Relaxed structures: Sc3As2

One point defect at a time was put into Sc3As2: Sc vacancy (site 1 of 3); As vacancy (8-fold site); As vacancy (7-fold site). The perfect cell has 40 atoms. Its lattice was held, and the atoms relaxed.

Sc3As2 (Pnma), relaxed in r2SCAN+D3(BJ):
{"group": "Pnma", "cell": {"a": 7.084, "b": 3.858, "c": 14.681}, "sites": [["As", "4c", 0.1231, 0.25, 0.2945], ["As", "4c", 0.2451, 0.75, 0.0437], ["Sc", "4c", 0.0034, 0.25, 0.1044], ["Sc", "4c", 0.1378, 0.75, 0.4312], ["Sc", "4c", 0.1626, 0.25, 0.7243]]}

A neutral Sc vacancy (site 1 of 3) in Sc3As2 (Pnma), 40-atom cell, relaxed in r2SCAN:
39
Lattice="0 -7.7569 0 7.1408 -3.8785 0 0 3.8785 14.7694" pbc="T T T"
As 5.371 -6.787 0.656
As 5.384 -2.909 0.665
Sc 2.574 -6.787 1.012
Sc 2.582 -2.909 1.015
Sc 7.108 -8.716 1.533
Sc 7.108 -4.859 1.533
As 2.687 -4.843 3.034
As 2.687 -0.974 3.034
Sc 4.721 -6.787 3.323
Sc 4.733 -2.909 3.324
Sc 1.142 -6.787 4.03
Sc 1.157 -2.909 4.08
As 6.261 -8.716 4.343
As 6.261 -4.858 4.343
Sc 3.549 -4.852 5.845
Sc 3.549 -0.965 5.845
Sc 6.166 -6.787 6.423
Sc 6.168 -2.909 6.353
As 1.789 -6.787 6.652
As 1.82 -2.909 6.781
As 5.319 -4.85 8.032
As 5.319 -0.967 8.032
Sc 1.01 -4.937 8.397
Sc 1.01 -0.88 8.397
Sc 3.644 -2.909 8.9
As 0.941 -2.909 10.404
As 0.79 0.97 10.47
Sc 5.967 -4.898 10.681
Sc 5.967 -0.919 10.681
Sc 2.427 -4.904 11.445
Sc 2.427 -0.914 11.445
As 4.445 -2.909 11.701
As 4.496 -6.787 11.841
Sc 0.031 -2.909 13.217
Sc 0.007 0.97 13.235
Sc 4.547 -4.848 13.762
Sc 4.547 -0.97 13.762
As 1.751 -4.849 14.11
As 1.751 -0.969 14.11

A neutral Sc vacancy (site 1 of 3) in Sc3As2 (Pnma), 40-atom cell, relaxed in PBEsol:
39
Lattice="0 -7.7186 0 7.0132 -3.8593 0 0 3.8593 14.6253" pbc="T T T"
As 5.315 -6.754 0.644
As 5.328 -2.894 0.648
Sc 2.543 -6.754 0.988
Sc 2.556 -2.894 0.99
Sc 6.986 -8.672 1.541
Sc 6.986 -4.835 1.541
As 2.612 -4.819 2.979
As 2.612 -0.97 2.979
Sc 4.625 -6.754 3.27
Sc 4.641 -2.894 3.279
Sc 1.11 -6.754 4.005
Sc 1.13 -2.894 4.054
As 6.12 -8.673 4.327
As 6.12 -4.835 4.327
Sc 3.478 -4.817 5.766
Sc 3.478 -0.972 5.766
Sc 6.053 -2.894 6.313
Sc 6.063 -6.754 6.366
As 1.793 -6.754 6.596
As 1.805 -2.894 6.722
As 5.168 -4.851 7.962
As 5.168 -0.938 7.962
Sc 0.98 -4.914 8.297
Sc 0.98 -0.875 8.297
Sc 3.578 -2.894 8.828
As 0.963 -2.894 10.281
As 0.789 0.965 10.345
Sc 5.876 -4.876 10.564
Sc 5.876 -0.913 10.564
Sc 2.399 -4.892 11.347
Sc 2.399 -0.897 11.347
As 4.396 -2.894 11.607
As 4.445 -6.754 11.745
Sc 0.043 -2.894 13.072
Sc 0.012 0.965 13.084
Sc 4.459 -4.818 13.644
Sc 4.459 -0.971 13.644
As 1.695 -4.828 13.977
As 1.695 -0.961 13.977

A neutral As vacancy (8-fold site) in Sc3As2 (Pnma), 40-atom cell, relaxed in r2SCAN:
39
Lattice="0 -7.7569 0 7.1408 -3.8785 0 0 3.8785 14.7694" pbc="T T T"
As 5.4 -6.787 0.631
As 5.399 -2.909 0.618
Sc 2.621 -6.787 1.016
Sc 2.626 -2.909 1.011
Sc 0.003 -4.845 1.528
Sc 0.003 -0.973 1.528
As 2.709 -4.849 3.037
As 2.709 -0.969 3.037
Sc 4.75 -6.787 3.31
Sc 4.751 -2.909 3.303
Sc 1.169 -6.787 4.063
Sc 1.175 -2.909 4.072
As 6.275 -8.726 4.335
As 6.275 -4.849 4.335
Sc 3.536 -4.845 5.847
Sc 3.536 -0.973 5.847
Sc 6.152 -6.787 6.362
Sc 6.147 -2.909 6.358
As 1.789 -6.787 6.735
As 1.799 -2.909 6.757
As 5.316 -4.853 8.027
As 5.316 -0.965 8.027
Sc 0.959 -4.854 8.429
Sc 0.959 -0.964 8.429
Sc 3.55 -6.787 8.886
Sc 3.598 -2.909 8.911
As 0.771 -2.909 10.48
As 0.86 0.97 10.455
Sc 5.906 -4.888 10.728
Sc 5.906 -0.929 10.728
Sc 2.374 -4.79 11.435
Sc 2.374 -1.027 11.435
As 4.402 -2.909 11.719
Sc 0.059 0.97 13.23
Sc 0.094 -2.909 13.295
Sc 4.594 -4.836 13.72
Sc 4.594 -0.982 13.72
As 1.804 -4.857 14.125
As 1.804 -0.96 14.125

A neutral As vacancy (8-fold site) in Sc3As2 (Pnma), 40-atom cell, relaxed in PBEsol:
39
Lattice="0 -7.7186 0 7.0132 -3.8593 0 0 3.8593 14.6253" pbc="T T T"
As 5.335 -6.754 0.622
As 5.341 -2.894 0.609
Sc 2.585 -6.754 0.993
Sc 2.592 -2.894 0.987
Sc 0 -4.821 1.537
Sc 0 -0.968 1.537
As 2.635 -4.824 2.984
As 2.635 -0.965 2.984
Sc 4.657 -6.754 3.266
Sc 4.66 -2.894 3.258
Sc 1.141 -6.754 4.033
Sc 1.146 -2.894 4.046
As 6.137 -8.682 4.32
As 6.137 -4.825 4.32
Sc 3.473 -4.823 5.767
Sc 3.473 -0.966 5.767
Sc 6.054 -6.754 6.316
Sc 6.048 -2.894 6.311
As 1.789 -6.754 6.671
As 1.802 -2.894 6.695
As 5.189 -4.827 7.945
As 5.189 -0.962 7.945
Sc 0.934 -4.828 8.328
Sc 0.934 -0.961 8.328
Sc 3.49 -6.754 8.818
Sc 3.529 -2.894 8.858
As 0.797 -2.894 10.346
As 0.856 0.965 10.323
Sc 5.814 -4.856 10.606
Sc 5.814 -0.933 10.606
Sc 2.338 -4.783 11.341
Sc 2.338 -1.006 11.341
As 4.353 -2.894 11.636
Sc 0.095 -2.894 13.133
Sc 0.056 0.965 13.076
Sc 4.502 -4.815 13.608
Sc 4.502 -0.974 13.608
As 1.737 -4.832 13.997
As 1.737 -0.957 13.997

A neutral As vacancy (7-fold site) in Sc3As2 (Pnma), 40-atom cell, relaxed in r2SCAN:
39
Lattice="0 -7.7569 0 7.1408 -3.8785 0 0 3.8785 14.7694" pbc="T T T"
As 5.351 -2.909 0.672
Sc 2.539 -6.787 0.997
Sc 2.559 -2.909 1.004
Sc 7.12 -8.762 1.514
Sc 7.12 -4.812 1.514
As 2.704 -4.86 3.025
As 2.704 -0.958 3.025
Sc 4.743 -6.787 3.277
Sc 4.725 -2.909 3.3
Sc 1.136 -2.909 4.029
Sc 1.161 -6.787 4.054
As 6.257 -8.728 4.331
As 6.257 -4.846 4.331
Sc 3.546 -4.86 5.833
Sc 3.546 -0.958 5.833
Sc 6.156 -6.787 6.354
Sc 6.152 -2.909 6.36
As 1.81 -6.787 6.74
As 1.814 -2.909 6.723
As 5.33 -4.847 8.028
As 5.33 -0.97 8.028
Sc 0.989 -4.842 8.409
Sc 0.989 -0.975 8.409
Sc 3.601 -6.787 8.929
Sc 3.601 -2.909 8.93
As 0.885 -2.909 10.438
As 0.884 0.97 10.435
Sc 5.976 -4.854 10.712
Sc 5.976 -0.964 10.712
Sc 2.424 -4.841 11.466
Sc 2.424 -0.976 11.466
As 4.453 -6.787 11.783
As 4.481 -2.909 11.79
Sc 0.03 0.97 13.225
Sc 7.137 -6.787 13.268
Sc 4.561 -4.81 13.793
Sc 4.561 -1.007 13.793
As 1.752 -4.852 14.111
As 1.752 -0.966 14.111

A neutral As vacancy (7-fold site) in Sc3As2 (Pnma), 40-atom cell, relaxed in PBEsol:
39
Lattice="0 -7.7186 0 7.0132 -3.8593 0 0 3.8593 14.6253" pbc="T T T"
As 5.314 -2.894 0.655
Sc 2.506 -6.754 0.966
Sc 2.532 -2.894 0.975
Sc 6.989 -8.676 1.532
Sc 6.989 -4.832 1.532
As 2.634 -4.837 2.967
As 2.634 -0.952 2.967
Sc 4.657 -6.754 3.212
Sc 4.64 -2.894 3.25
Sc 1.139 -6.754 4.029
Sc 1.117 -2.894 4.002
As 6.122 -8.683 4.313
As 6.122 -4.824 4.313
Sc 3.484 -4.836 5.749
Sc 3.484 -0.953 5.749
Sc 6.062 -6.754 6.308
Sc 6.056 -2.894 6.313
As 1.814 -6.754 6.68
As 1.82 -2.894 6.664
As 5.2 -4.823 7.943
As 5.2 -0.966 7.943
Sc 0.959 -4.818 8.311
Sc 0.959 -0.971 8.311
Sc 3.538 -6.754 8.87
Sc 3.538 -2.894 8.871
As 0.893 -2.894 10.314
As 0.891 0.965 10.308
Sc 5.875 -4.833 10.597
Sc 5.875 -0.956 10.597
Sc 2.388 -4.82 11.371
Sc 2.388 -0.969 11.371
As 4.393 -6.754 11.702
As 4.424 -2.894 11.697
Sc 0 -2.894 13.096
Sc 0.03 0.965 13.055
Sc 4.47 -4.781 13.689
Sc 4.47 -1.008 13.689
As 1.671 -4.83 13.981
As 1.671 -0.959 13.981

A neutral As vacancy (7-fold site) in Sc3As2 (Pnma), 40-atom cell, relaxed in r2SCAN+D3(BJ):
39
Lattice="0 -7.7162 0 7.0839 -3.8581 0 0 3.8581 14.6814" pbc="T T T"
As 5.324 -2.894 0.669
Sc 2.524 -6.752 0.985
Sc 2.543 -2.894 0.993
Sc 7.058 -8.694 1.509
Sc 7.058 -4.809 1.509
As 2.68 -4.835 2.999
As 2.68 -0.953 2.999
Sc 4.709 -6.752 3.241
Sc 4.687 -2.894 3.278
Sc 1.152 -6.752 4.031
Sc 1.127 -2.894 4.006
As 6.205 -8.681 4.31
As 6.205 -4.822 4.31
Sc 3.521 -4.834 5.789
Sc 3.521 -0.953 5.789
Sc 6.109 -6.752 6.319
Sc 6.104 -2.894 6.325
As 1.804 -6.752 6.698
As 1.808 -2.894 6.682
As 5.28 -4.822 7.981
As 5.28 -0.965 7.981
Sc 0.979 -4.817 8.356
Sc 0.979 -0.97 8.356
Sc 3.57 -6.752 8.885
Sc 3.57 -2.894 8.886
As 0.881 -2.894 10.371
As 0.879 0.965 10.368
Sc 5.929 -4.829 10.648
Sc 5.929 -0.958 10.648
Sc 2.408 -4.818 11.401
Sc 2.408 -0.97 11.401
As 4.42 -6.752 11.724
As 4.447 -2.894 11.725
Sc 0.024 0.965 13.141
Sc 7.078 -6.752 13.178
Sc 4.526 -4.777 13.725
Sc 4.526 -1.01 13.725
As 1.728 -4.826 14.027
As 1.728 -0.961 14.027
